Relaxed structures: CrIr5

Films of CrIr5 with (110) faces were cut to different thicknesses. Each has the bulk's composition, and bare surfaces. Indices refer to the conventional cell of the ordered crystal (P4/mmm). On the cubic axes of the simpler crystal in which Cr and Ir aren't told apart, (110) is of the type {100}. The in-plane lattice was held at the bulk's, and all atoms relaxed.

The (110) surface of CrIr5 (P4/mmm), 3.8 Å film, relaxed in r2SCAN:
12
Lattice="11.3303 0 0 0 3.8174 0 0 0 14.9014" pbc="T T F"
Ir 1.814 0 6.606
Ir 5.665 0 6.564
Ir 9.516 0 6.606
Ir 3.768 1.909 6.583
Ir 7.562 1.909 6.583
Cr 0 1.909 6.737
Cr 0 0 8.164
Ir 3.768 0 8.319
Ir 7.562 0 8.319
Ir 1.814 1.909 8.295
Ir 5.665 1.909 8.338
Ir 9.516 1.909 8.295

The (110) surface of CrIr5 (P4/mmm), 3.8 Å film, relaxed in PBEsol:
12
Lattice="11.2891 0 0 0 3.8028 0 0 0 14.9014" pbc="T T F"
Ir 1.81 0 6.607
Ir 5.645 0 6.569
Ir 9.479 0 6.607
Ir 3.754 1.901 6.581
Ir 7.535 1.901 6.581
Cr 0 1.901 6.731
Cr 0 0 8.17
Ir 3.754 0 8.321
Ir 7.535 0 8.321
Ir 1.81 1.901 8.294
Ir 5.645 1.901 8.333
Ir 9.479 1.901 8.294

The (110) surface of CrIr5 (P4/mmm), 3.8 Å film, relaxed in r2SCAN+rVV10:
12
Lattice="11.2989 0 0 0 3.8074 0 0 0 14.9014" pbc="T T F"
Ir 1.808 0 6.605
Ir 5.649 0 6.563
Ir 9.491 0 6.605
Ir 3.758 1.904 6.582
Ir 7.541 1.904 6.582
Cr 0 1.904 6.732
Cr 0 0 8.17
Ir 3.758 0 8.319
Ir 7.541 0 8.319
Ir 1.808 1.904 8.297
Ir 5.649 1.904 8.338
Ir 9.491 1.904 8.297

The (110) surface of CrIr5 (P4/mmm), 5.7 Å film, spin-polarized, relaxed in r2SCAN:
18
Lattice="11.3303 0 0 0 3.8174 0 0 0 16.8029" pbc="T T F"
Cr 0 1.909 6.358
Ir 1.846 0 6.573
Ir 5.665 0 6.562
Ir 9.484 0 6.573
Ir 3.751 1.909 6.566
Ir 7.579 1.909 6.566
Cr 0 0 8.401
Ir 3.748 0 8.401
Ir 7.582 0 8.401
Ir 1.765 1.909 8.401
Ir 5.665 1.909 8.401
Ir 9.566 1.909 8.401
Ir 1.846 0 10.23
Ir 5.665 0 10.241
Ir 9.484 0 10.23
Ir 3.751 1.909 10.237
Ir 7.579 1.909 10.237
Cr 0 1.909 10.445

The (110) surface of CrIr5 (P4/mmm), 5.7 Å film, spin-polarized, relaxed in PBEsol (doubtful):
18
Lattice="11.2891 0 0 0 3.8028 0 0 0 16.8029" pbc="T T F"
Ir 1.772 0 6.6
Ir 5.645 0 6.578
Ir 9.517 0 6.6
Cr 0 1.901 6.625
Ir 3.748 1.901 6.563
Ir 7.541 1.901 6.563
Cr 0 0 8.401
Ir 3.716 0 8.401
Ir 7.573 0 8.401
Ir 1.76 1.901 8.401
Ir 5.645 1.901 8.401
Ir 9.529 1.901 8.401
Ir 1.772 0 10.203
Ir 5.645 0 10.225
Ir 9.517 0 10.203
Cr 0 1.901 10.178
Ir 3.748 1.901 10.24
Ir 7.541 1.901 10.24

The (110) surface of CrIr5 (P4/mmm), 5.7 Å film, spin-polarized, relaxed in r2SCAN+rVV10:
18
Lattice="11.2989 0 0 0 3.8074 0 0 0 16.8029" pbc="T T F"
Cr 0 1.904 6.361
Ir 1.837 0 6.575
Ir 5.649 0 6.563
Ir 9.462 0 6.575
Ir 3.741 1.904 6.567
Ir 7.558 1.904 6.567
Cr 0 0 8.401
Ir 3.737 0 8.401
Ir 7.562 0 8.401
Ir 1.76 1.904 8.401
Ir 5.649 1.904 8.401
Ir 9.539 1.904 8.401
Ir 1.837 0 10.228
Ir 5.649 0 10.24
Ir 9.462 0 10.228
Ir 3.741 1.904 10.236
Ir 7.558 1.904 10.236
Cr 0 1.904 10.442

The (110) surface of CrIr5 (P4/mmm), 7.6 Å film, spin-polarized, relaxed in r2SCAN:
24
Lattice="11.3303 0 0 0 3.8174 0 0 0 18.7043" pbc="T T F"
Cr 0 1.909 6.32
Ir 3.744 1.909 6.541
Ir 7.586 1.909 6.541
Ir 1.842 0 6.559
Ir 5.665 0 6.556
Ir 9.488 0 6.559
Cr 0 0 8.361
Ir 3.761 0 8.369
Ir 7.57 0 8.369
Ir 1.793 1.909 8.361
Ir 5.665 1.909 8.37
Ir 9.537 1.909 8.361
Ir 1.793 0 10.343
Ir 5.665 0 10.334
Ir 9.537 0 10.343
Cr 0 1.909 10.344
Ir 3.761 1.909 10.335
Ir 7.57 1.909 10.335
Ir 1.842 1.909 12.145
Ir 5.665 1.909 12.149
Ir 9.488 1.909 12.145
Ir 3.744 0 12.163
Ir 7.586 0 12.163
Cr 0 0 12.384

The (110) surface of CrIr5 (P4/mmm), 7.6 Å film, spin-polarized, relaxed in PBEsol:
24
Lattice="11.2891 0 0 0 3.8028 0 0 0 18.7043" pbc="T T F"
Ir 3.724 1.901 6.547
Ir 7.565 1.901 6.547
Ir 1.769 0 6.611
Ir 5.645 0 6.562
Ir 9.52 0 6.611
Cr 0 1.901 6.623
Cr 0 0 8.422
Ir 3.747 0 8.367
Ir 7.542 0 8.367
Ir 1.759 1.901 8.393
Ir 5.645 1.901 8.371
Ir 9.531 1.901 8.393
Ir 1.759 0 10.312
Ir 5.645 0 10.333
Ir 9.531 0 10.312
Cr 0 1.901 10.282
Ir 3.747 1.901 10.338
Ir 7.542 1.901 10.338
Cr 0 0 12.082
Ir 1.769 1.901 12.093
Ir 5.645 1.901 12.142
Ir 9.52 1.901 12.093
Ir 3.724 0 12.157
Ir 7.565 0 12.157

The (110) surface of CrIr5 (P4/mmm), 7.6 Å film, spin-polarized, relaxed in r2SCAN+rVV10:
24
Lattice="11.2989 0 0 0 3.8074 0 0 0 18.7043" pbc="T T F"
Cr 0 1.904 6.327
Ir 3.733 1.904 6.546
Ir 7.565 1.904 6.546
Ir 1.833 0 6.564
Ir 5.649 0 6.56
Ir 9.465 0 6.564
Cr 0 0 8.367
Ir 3.749 0 8.373
Ir 7.55 0 8.373
Ir 1.786 1.904 8.365
Ir 5.649 1.904 8.374
Ir 9.513 1.904 8.365
Ir 1.786 0 10.34
Ir 5.649 0 10.331
Ir 9.513 0 10.34
Cr 0 1.904 10.337
Ir 3.749 1.904 10.332
Ir 7.55 1.904 10.332
Ir 1.833 1.904 12.14
Ir 5.649 1.904 12.144
Ir 9.465 1.904 12.14
Ir 3.733 0 12.159
Ir 7.565 0 12.159
Cr 0 0 12.377
